Relaxed structures: TiMo2Se2Te4

In TiMo2Se2Te4, every Ti atom was replaced by Zr or Hf. Each began in the structure of TiMo2Se2Te4, and the atoms and the lattice relaxed within its symmetry.

TiMo2Se2Te4 (P3m1), relaxed in rVV10:
{"group": "P3m1", "cell": {"a": 3.578, "c": 20.973}, "sites": [["Mo", "1a", 0, 0, 0.3452], ["Mo", "1b", "1/3", "2/3", 0.6838], ["Se", "1b", "1/3", "2/3", 0.0785], ["Se", "1b", "1/3", "2/3", 0.9248], ["Te", "1a", 0, 0, 0.5965], ["Te", "1a", 0, 0, 0.7712], ["Te", "1b", "1/3", "2/3", 0.2579], ["Te", "1b", "1/3", "2/3", 0.4326], ["Ti", "1a", 0, 0, 0.0022]]}

ZrMo2Se2Te4 (P3m1), relaxed in rVV10:
{"group": "P3m1", "cell": {"a": 3.646, "c": 21.075}, "sites": [["Mo", "1a", 0, 0, 0.3486], ["Mo", "1b", "1/3", "2/3", 0.68], ["Se", "1b", "1/3", "2/3", 0.084], ["Se", "1b", "1/3", "2/3", 0.9202], ["Te", "1a", 0, 0, 0.5946], ["Te", "1a", 0, 0, 0.766], ["Te", "1b", "1/3", "2/3", 0.2627], ["Te", "1b", "1/3", "2/3", 0.4341], ["Zr", "1a", 0, 0, 0.0025]]}

HfMo2Se2Te4 (P3m1), held on the lattice of TiMo2Se2Te4, relaxed in r2SCAN+rVV10:
{"group": "P3m1", "cell": {"a": 3.522, "c": 21.156}, "sites": [["Hf", "1a", 0, 0, 0.0015], ["Mo", "1a", 0, 0, 0.3494], ["Mo", "1b", "1/3", "2/3", 0.68], ["Se", "1b", "1/3", "2/3", 0.0816], ["Se", "1b", "1/3", "2/3", 0.9211], ["Te", "1a", 0, 0, 0.5951], ["Te", "1a", 0, 0, 0.7653], ["Te", "1b", "1/3", "2/3", 0.2642], ["Te", "1b", "1/3", "2/3", 0.4343]]}

HfMo2Se2Te4 (P3m1), held on the lattice of TiMo2Se2Te4, relaxed in rVV10:
{"group": "P3m1", "cell": {"a": 3.577, "c": 21.003}, "sites": [["Hf", "1a", 0, 0, 0.0027], ["Mo", "1a", 0, 0, 0.348], ["Mo", "1b", "1/3", "2/3", 0.6802], ["Se", "1b", "1/3", "2/3", 0.0845], ["Se", "1b", "1/3", "2/3", 0.9203], ["Te", "1a", 0, 0, 0.5935], ["Te", "1a", 0, 0, 0.7676], ["Te", "1b", "1/3", "2/3", 0.2608], ["Te", "1b", "1/3", "2/3", 0.4349]]}
